Cubic ZrCo3B from first principles

ZrCo3B was derived from ZrRh3B (Pm-3m) by replacing Rh by Co.

r2SCAN: meta-GGA DFT (our DFT code), gave the structure
HSE06: hybrid DFT (our DFT code), relaxed for itself
PBEsol: plane-wave DFT (our DFT code), relaxed for itself
RPA@r2SCAN: random-phase approximation (VASP), at the r2SCAN geometry

Computing times, on virtual CPUs of a shared AMD EPYC server
Method | k-points | One run
r2SCAN (our DFT code) | 8×8×8 | 21 s on 1 CPU
r2SCAN (GPAW) | 8×8×8 | not given
PBEsol (our DFT code) | 8×8×8 | 11 s on 1 CPU
HSE06 (our DFT code) | 8×8×8 | 22 s on 4 CPUs
HSE12s (our DFT code) | 8×8×8 | 47 s on 2 CPUs
RPA@r2SCAN (VASP) | n/a | not given
One run is the wall time to compute the 5-atom cell from scratch, at fixed geometry with those k-points, plus any analysis of its bands, orbitals and charges, which differs between methods. The RPA's time for a cell covers about twenty starts of its program, on the primitive cell and several k-meshes, which count as one run.

The properties listed below are for a state with no moment on Co. The RPA's numerical error is about 5 meV per atom in a crystal with a clear gap and 15 in one without, or at times three times that, so it doesn't resolve smaller differences. Its formation energies count from magnetic elements whose own energies can be 0.1 to 0.2 eV per atom off. HSE06 tends to make a metal's bands too wide and its moments too large, so a GGA is often nearer to measurement. The density of states is a broadened average over interpolated bands, and can be 20% or more from the value at the Fermi level itself.

The crystal is cubic, Pm-3m (No. 221), with a = 3.839 Å. Its sites are B 1b (1/2, 1/2, 1/2); Zr 1a (0, 0, 0); Co 3c (0, 1/2, 1/2).

Property | r2SCAN | HSE06 | PBEsol | RPA@r2SCAN
Formation energy (eV/atom) | −0.282 | −0.081 | −0.456 | −0.306
Volume per atom (Å³) | 11.31 | 11.10 | 11.19 | n/a
Bulk modulus (GPa) | n/a | 239 | 230 | n/a
Density of states at E_F (states/eV per atom) | 0.30 | 0.07 | 0.24 | n/a
Shear modulus (GPa) | n/a | 114 | 107 | n/a
Debye temperature from elasticity (K) | n/a | 551 | 535 | n/a
Highest phonon at Γ (cm⁻¹) | 675 | 673 | 692 | n/a

It has no band gap in r2SCAN, and the states at the Fermi level are mainly Co d. It has none in HSE06 or HSE12s either.

At 0 K, r2SCAN finds no imaginary vibration at the zone centre.